Sn6TeS2Se3 (Cm)

Sn6TeS2Se3 was built from Pb2SSe (Cm; itself made from PbS by substitution) by replacing 33.3% of the S by Te in an ordered pattern, then replacing Pb by Sn.

How was it computed?
We optimised the atoms and lattice with plane-wave PBE in VASP, keeping the symmetry. For comparison we relaxed it with the machine-learned potential PET-OMAD-S.

Computing times, on virtual CPUs of a shared server
Method | k-points | One run
PBE (VASP) | 8×8×4 | 3.6 min on 12 CPUs
PET-OMAD-S | n/a | under 1 s on 1 CPU
One run is the wall time to compute the 12-atom cell from scratch, at fixed geometry with those k-points, plus any analysis of its bands, orbitals and charges, which differs between methods.

The formation energy's elemental references include the S8 molecule.

Where are the atoms?
The crystal is monoclinic (Cm). Its primitive cell in extended XYZ format, in Å:
12
Lattice="0 -4.1255 0 -8.9552 2.0627 0.2951 4.4097 0 -9.9043" pbc="T T T"
Te -1.699 0 -9.67
S -4.768 -2.063 -6.855
S -3.233 0 -3.682
Se -1.972 -2.063 -0.344
Se -0.21 -2.063 -6.39
Se 1.324 0 -3.291
Sn 0.829 0 -8.064
Sn 4.361 0 -9.827
Sn 2.208 -2.063 -4.991
Sn -3.026 0 -6.386
Sn -5.105 -2.063 -1.68
Sn -1.506 -2.063 -3.214

What is known of its stability?
At 0 K, PET-OMAD-S finds no imaginary vibration in a supercell of 24 atoms.

What does the calculation predict?
Formation energy (eV/atom): PBE gives −0.351, PET-OMAD-S gives −0.357
Volume per atom (Å³): PBE gives 30.04, PET-OMAD-S gives 26.99
Bulk modulus (GPa): PET-OMAD-S gives 30

It has no band gap in PBE.